Monoclinic Al3GaN2P2 from first principles

This crystal was derived from Ga2NP (Pmn21; itself made from GaN by substitution) by replacing 75% of the Ga by Al in an ordered pattern.

Method
VASP relaxed the cell in PBEsol, with PBE PAW potentials (N, Al, P, Ga_d), a 520 eV cutoff, Gaussian smearing of 0.02 eV. That geometry also served for the hybrid HSEsol (VASP). A copy was also relaxed with the machine-learned potential MACE-MPA-0.

Computing times, on virtual CPUs of a shared server
Method | k-points | One run
PBEsol (VASP) | 7×4×4 | 91 s on 1 CPU
SCAN (VASP) | 7×4×4 | 5.1 min on 1 CPU
HSEsol (VASP) | 4×2×2 | 6.2 min on 1 CPU
MACE-MPA-0 | n/a | 1.1 s on 1 CPU
One run is the wall time to compute the 8-atom cell from scratch, at fixed geometry with those k-points, plus any analysis of its bands, orbitals and charges, which differs between methods.

The formation energy's elemental references include orthorhombic P.

Structure
The crystal is monoclinic (Pm). Its primitive cell in POSCAR format:
Al3GaN2P2
1.0
3.4405 0 0
0 6.1896 -0.0198
0 -0.0187 5.5848
N P Al Ga
2 2 3 1
Direct
0.5 0.9273 0.1199
0 0.0683 0.605
0 0.397 0.1291
0.5 0.6037 0.6276
0.5 0.9544 0.467
0 0.3709 0.5426
0.5 0.6288 0.0411
0 0.0495 0.9676

Ga has 3 N at 2.03 to 2.06 and 1 P at 2.33 Å.

Properties
Band gap (eV): PBEsol gives 0.00, HSEsol gives 0.51
Formation energy (eV/atom): PBEsol gives −0.632, MACE-MPA-0 gives −0.663
Volume per atom (Å³): PBEsol gives 14.87, MACE-MPA-0 gives 15.21
Bulk modulus (GPa): PBEsol gives 117, MACE-MPA-0 gives 104

It has no band gap in PBEsol.

Stability
At 0 K, PBEsol finds no imaginary vibration at the zone centre. Its PBEsol energy of mixing from Ga2NP and Al2NP in the Pmn21 structure is +36 meV/atom.